Trigonal Pr2Fe2Co3Cu2 from first principles

The starting structure is that of Ce2Cu5Zn2 (R-3m), with Ce replaced by Pr, the Cu on one of its sites replaced by Co, and Zn replaced by Fe.

VASP relaxed the atoms and the lattice in PBE, with PBE PAW potentials (Fe_pv, Co, Cu, Pr_3), a 520 eV cutoff, Gaussian smearing of 0.1 eV and 6×6×6 k-points along the computed cell's own vectors. The spins are collinear and spin–orbit coupling is left out, so no moment has an orbital part. An atom's moment is the part within a sphere round it, so the atoms' moments needn't add up to the cell's. In a test, such moments on V to Ni lay typically 0.2 to 0.4 μB from measured ordered moments. In a test, a search of spin orders like the one below ended with antiparallel spins for three in four known antiferromagnets, and with parallel ones for seven in eight ferromagnets.

Computing times, on virtual CPUs of a shared server
Method | k-points | Work | Runs | Total CPU time
PBE (VASP) | 6×6×6 | 1 cell of 18 atoms, relaxed | 4 | 12 h
A total includes any relaxation, mostly from another method's geometry, and further runs for band edges, spin states, other properties or references, whose cells and meshes can differ.

The 4f electrons of Pr are frozen in the core, as in Pr³⁺, so no computed moment includes theirs. By Hund's rules the free ion has 3.2 μB, from spin and orbit together, and a crystal's field can lower that. The PBE formation energy is against the pure elements, each relaxed by the same method, and has no fitted corrections. In a test on known compounds, such values lay typically 0.05 eV per atom from measured enthalpies, and over 0.18 in one case of ten. It doesn't show whether the crystal is stable against other compounds.

The crystal is trigonal, R-3m (No. 166, hexagonal axes), with a = 5.101 Å, c = 37.581 Å. These and the sites are of the conventional cell, and the computed one has 18 atoms.

Element | Site | Position | Spin moment in PBE, without the 4f electrons of Pr (μB)
Fe | 9e | 0, 1/2, 0 | 2.34
Fe | 3b | 0, 0, 1/2 | 2.40
Co | 18h | 0.0021, 0.5010, 0.1102 | 1.27
Cu | 6c | 0, 0, 0.2772 | 0.02
Cu | 6c | 0, 0, 0.3892 | 0.04
Pr | 6c | 0, 0, 0.0525 | −0.20
Pr | 6c | 0, 0, 0.1473 | −0.24

Property | Method and value
Net spin moment of the 18-atom cell, without the 4f electrons of Pr | PBE gives 15.23 μB
Formation energy | PBE gives 0.015 eV/atom
Volume | PBE gives 15.68 Å³ per atom

In PBE the state given has parallel spins, and no gap or one of under 0.1 eV. Its spins started with sizes of 3 μB on Fe and 2.5 μB on Co. The crystal was first relaxed from a start with parallel spins, and two other patterns of signs were then tried at that geometry. The first state is the one given. The nearest other had antiparallel spins that don't cancel, with a net moment of 2.10 μB for this cell, and lay 11 meV per atom of Co or Fe above it. An order that wasn't tried may lie lower. The relaxation kept the symmetry of the atoms and their starting spins. Any distortions of under 0.02 Å were then averaged out.